Relaxed structures: BaSrZr2O6

The amount of Cl in BaSrZr2O6 was varied, by putting it in place of one O atom (site 2 of 3) in cells of 20 and 10 atoms. In each cell the atoms and the lattice relaxed.

Cl substituting for O (site 2 of 3) in BaSrZr2O6 (Imm2), 8.33% Cl, relaxed in PBEsol (Quantum ESPRESSO):
20
Lattice="-5.8572 0 0 0 0 -5.8887 0 -8.67 0" pbc="T T T"
O -2.929 -4.335 -5.469
Sr 0 0 -5.421
O -4.431 -6.789 -4.431
O -1.426 -6.789 -4.431
O -4.431 -1.881 -4.431
O -1.426 -1.881 -4.431
O 0 -4.335 -3.349
Zr 0 -6.273 -2.965
Zr 0 -2.397 -2.965
Ba -2.929 0 -2.998
Sr -2.929 -4.335 -2.852
Cl 0 0 -2.283
O -4.349 -6.121 -1.532
O -1.508 -6.121 -1.532
O -4.349 -2.549 -1.532
O -1.508 -2.549 -1.532
O -2.929 0 -0.283
Ba 0 -4.335 -0.072
Zr -2.929 -6.49 -0.008
Zr -2.929 -2.18 -0.008

Cl substituting for O (site 2 of 3) in BaSrZr2O6 (Imm2), 16.7% Cl, relaxed in PBEsol (Quantum ESPRESSO):
10
Lattice="2.9369 -4.5415 -2.9413 -2.9369 4.5415 -2.9413 2.9369 4.5415 2.9413" pbc="T T T"
Sr 0 0 -5.4
Zr 0 2.518 -3.005
Cl 0 0 -2.33
O -1.504 2.647 -1.528
O 1.504 2.647 -1.528
O -1.504 6.436 -1.528
O 1.504 6.436 -1.528
O 2.937 0 -0.372
Zr 2.937 2.023 -0.063
Ba 0 4.542 -0.131
